Relaxed structures: Y3GaC

Superlattices of Y3GaC and Y3AlC were built with (111) interfaces. Each has n planes of Ga and then n of Al, and n was varied. Indices refer to the conventional cell of the ordered crystal (Pm-3m). Each stands free: its atoms and lattice relaxed, so the two kinds of layer share one in-plane lattice. The two pure crystals are given unstrained, in the same structure.

Y3GaC (Pm-3m), unstable to distortion according to a learned potential, relaxed in LDA (Quantum ESPRESSO):
{"group": "Pm-3m", "cell": {"a": 4.761}, "sites": [["C", "1b", 0.5, 0.5, 0.5], ["Ga", "1a", 0, 0, 0], ["Y", "3c", 0, 0.5, 0.5]]}

Y3GaC (Pm-3m), unstable to distortion according to a learned potential, relaxed in optB88-vdW (CP2K):
{"group": "Pm-3m", "cell": {"a": 4.85}, "sites": [["C", "1b", 0.5, 0.5, 0.5], ["Ga", "1a", 0, 0, 0], ["Y", "3c", 0, 0.5, 0.5]]}

Y6AlGaC2 (Fm-3m), 1 + 1 superlattice, relaxed in PBEsol (VASP):
{"group": "Fm-3m", "cell": {"a": 9.644}, "sites": [["Al", "4a", 0, 0, 0], ["C", "8c", 0.25, 0.25, 0.25], ["Ga", "4b", 0, 0, 0.5], ["Y", "24d", 0, 0.25, 0.25]]}

Y6AlGaC2 (Fm-3m), 1 + 1 superlattice, relaxed in LDA (Quantum ESPRESSO):
{"group": "Fm-3m", "cell": {"a": 9.557}, "sites": [["Al", "4a", 0, 0, 0], ["C", "8c", 0.25, 0.25, 0.25], ["Ga", "4b", 0, 0, 0.5], ["Y", "24d", 0, 0.25, 0.25]]}

Y6AlGaC2 (Fm-3m), 1 + 1 superlattice, relaxed in optB88-vdW (CP2K):
{"group": "Fm-3m", "cell": {"a": 9.725}, "sites": [["Al", "4a", 0, 0, 0], ["C", "8c", 0.25, 0.25, 0.25], ["Ga", "4b", 0, 0, 0.5], ["Y", "24d", 0, 0.25, 0.25]]}

Y6AlGaC2 (R-3m), 2 + 2 superlattice, relaxed in PBEsol (VASP):
{"group": "R-3m", "cell": {"a": 6.82, "c": 33.409}, "sites": [["Al", "6c", 0, 0, 0.1249], ["C", "3a", 0, 0, 0], ["C", "3b", 0, 0, 0.5], ["C", "6c", 0, 0, 0.2502], ["Ga", "6c", 0, 0, 0.3749], ["Y", "18h", 0.0007, 0.5004, 0.3747], ["Y", "18h", 0.0008, 0.5004, 0.1247]]}

Y3AlC (Pm-3m), relaxed in optB88-vdW (CP2K):
{"group": "Pm-3m", "cell": {"a": 4.876}, "sites": [["Al", "1a", 0, 0, 0], ["C", "1b", 0.5, 0.5, 0.5], ["Y", "3c", 0, 0.5, 0.5]]}
